Zr4Cr4Si5P2 (I4/mmm)

The starting structure is that of Co4Zr4Si7 (I4/mmm), with Co replaced by Cr, and the Si on one of its sites replaced by P.

Method
VASP relaxed the atoms and the lattice in PBE, with PBE PAW potentials (Si, P, Cr_pv, Zr_sv), a 520 eV cutoff, Gaussian smearing of 0.1 eV and 5×5×5 k-points along the computed cell's own vectors. The spins are collinear and spin–orbit coupling is left out, so no moment has an orbital part. An atom's moment is the part within a sphere round it, so the atoms' moments needn't add up to the cell's.

Computing times, on virtual CPUs of a shared Intel Xeon server
Method | k-points | Work | Runs | Total CPU time
PBE (VASP) | 5×5×5 | 1 cell of 30 atoms, relaxed | 5 | 8.1 h
A total includes any relaxation, mostly from another method's geometry, and further runs for band edges, spin states, other properties or references, whose cells and meshes can differ.

The PBE formation energy is against the pure elements, each relaxed by the same method, and has no fitted corrections. In a test on known compounds, such values lay typically 0.05 eV per atom from measured enthalpies, and over 0.18 in one case of ten. It doesn't show whether the crystal is stable against other compounds.

Results
Property | Method and value
Net spin moment of the 30-atom cell | PBE gives 0.00 μB
Formation energy | PBE gives −0.714 eV/atom
Volume | PBE gives 14.82 Å³ per atom

In PBE the state given has no atom with a moment of 0.1 μB or more, and no gap or one of under 0.1 eV. Its spins started with sizes of 3 μB on Cr. The crystal was first relaxed from a start with parallel spins, and two other patterns of signs were then tried at that geometry. Both ended with much the same moments as the first. An order that wasn't tried may lie lower. The relaxation kept the symmetry of the atoms and their starting spins. Any distortions of under 0.02 Å were then averaged out.

Structure
The crystal is tetragonal, I4/mmm (No. 139), with a = 13.230 Å, c = 5.081 Å. These and the sites are of the conventional cell, and the computed one has 30 atoms.

Element | Site | Position | Spin moment in PBE (μB)
Si | 4e | 0, 0, 0.2503 | 0.00
Si | 8h | 0.2892, 0.2892, 0 | 0.00
Si | 8i | 0, 0.2874, 0 | 0.00
P | 8j | 0.0899, 1/2, 0 | 0.00
Cr | 16k | 0.1429, 0.3571, 1/4 | 0.00
Zr | 8h | 0.1380, 0.1380, 0 | 0.00
Zr | 8j | 0, 0.1973, 1/2 | 0.00